Relaxed structures: NbMoN2

Films of NbMoN2 with (11-20) faces were cut to different thicknesses. Each has the bulk's composition, and bare surfaces. The in-plane lattice was held at the bulk's, and all atoms relaxed.

The (11-20) surface of NbMoN2 (P-6m2), 4.4 Å film, relaxed in PBEsol (VASP):
12
Lattice="5.4469 0 0 0 5.0782 0 0 0 15.9321" pbc="T T F"
N 1.335 2.565 6.524
N 4.112 2.565 6.524
Nb 2.723 3.993 6.566
Mo 0 1.096 6.765
Nb 2.723 1.596 7.966
Mo 0 3.545 7.966
N 1.443 4.983 7.966
N 4.004 4.983 7.966
Mo 0 1.096 9.167
N 1.335 2.565 9.408
N 4.112 2.565 9.408
Nb 2.723 3.993 9.367

The (11-20) surface of NbMoN2 (P-6m2), 5.9 Å film, relaxed in PBEsol (VASP):
16
Lattice="5.4469 0 0 0 5.0782 0 0 0 17.3982" pbc="T T F"
N 1.338 2.563 6.527
N 4.109 2.563 6.527
Nb 2.723 4.039 6.594
Mo 0 1.07 6.754
Nb 2.723 1.635 7.908
Mo 0 3.457 7.948
N 1.378 5.032 7.982
N 4.069 5.032 7.982
N 1.378 2.493 9.417
N 4.069 2.493 9.417
Mo 0 0.918 9.45
Nb 2.723 4.175 9.49
Mo 0 3.609 10.645
Nb 2.723 1.5 10.804
N 1.338 0.024 10.871
N 4.109 0.024 10.871

The (11-20) surface of NbMoN2 (P-6m2), 7.3 Å film, relaxed in PBEsol (VASP):
20
Lattice="5.4469 0 0 0 5.0782 0 0 0 18.8642" pbc="T T F"
N 1.336 2.574 6.514
N 4.111 2.574 6.514
Nb 2.723 4.034 6.586
Mo 0 1.079 6.734
Nb 2.723 1.642 7.91
Mo 0 3.473 7.948
N 1.352 5.049 7.993
N 4.095 5.049 7.993
Mo 0 0.805 9.432
N 1.364 2.499 9.432
N 4.082 2.499 9.432
Nb 2.723 4.188 9.432
Mo 0 3.473 10.916
N 1.352 5.049 10.871
N 4.095 5.049 10.871
Nb 2.723 1.642 10.954
Mo 0 1.079 12.131
Nb 2.723 4.034 12.278
N 1.336 2.574 12.35
N 4.111 2.574 12.35

The (11-20) surface of NbMoN2 (P-6m2), 8.8 Å film, relaxed in PBEsol (VASP):
24
Lattice="5.4469 0 0 0 5.0782 0 0 0 20.3303" pbc="T T F"
N 1.337 2.582 6.515
N 4.11 2.582 6.515
Nb 2.723 4.045 6.594
Mo 0 1.084 6.766
Nb 2.723 1.64 7.893
Mo 0 3.491 7.932
N 1.35 5.061 8.012
N 4.097 5.061 8.012
N 1.353 2.498 9.421
N 4.094 2.498 9.421
Mo 0 0.804 9.482
Nb 2.723 4.202 9.457
Mo 0 3.343 10.848
Nb 2.723 1.663 10.874
N 1.353 5.037 10.909
N 4.094 5.037 10.909
N 1.35 2.521 12.319
N 4.097 2.521 12.319
Mo 0 0.952 12.398
Nb 2.723 4.179 12.437
Mo 0 3.623 13.564
Nb 2.723 1.506 13.737
N 1.337 0.043 13.815
N 4.11 0.043 13.815
